Relaxed structures: HfO2

In HfO2, one O atom in 16 was replaced by N or F. All runs used one cell of 24 atoms, in which the atoms and the lattice relaxed.

N substituting for O in HfO2 (P42/mnm), 1 in 16, spin-polarized, relaxed in PBE:
{"group": "Imm2", "cell": {"a": 6.902, "b": 12.973, "c": 6.948}, "sites": [["Hf", "2a", 0, 0, 0.5065], ["Hf", "2b", 0, 0.5, 0.4996], ["Hf", "4d", 0, 0.1263, 0.9954], ["Hf", "4d", 0, 0.2497, 0.4977], ["Hf", "4d", 0, 0.3754, 0.9998], ["N", "2a", 0, 0, 0.1979], ["O", "2a", 0, 0, 0.8071], ["O", "2b", 0, 0.5, 0.1951], ["O", "2b", 0, 0.5, 0.8046], ["O", "4d", 0, 0.2511, 0.1941], ["O", "4d", 0, 0.2533, 0.802], ["O", "8e", 0.1947, 0.1254, 0.5035], ["O", "8e", 0.1956, 0.3756, 0.4993]]}
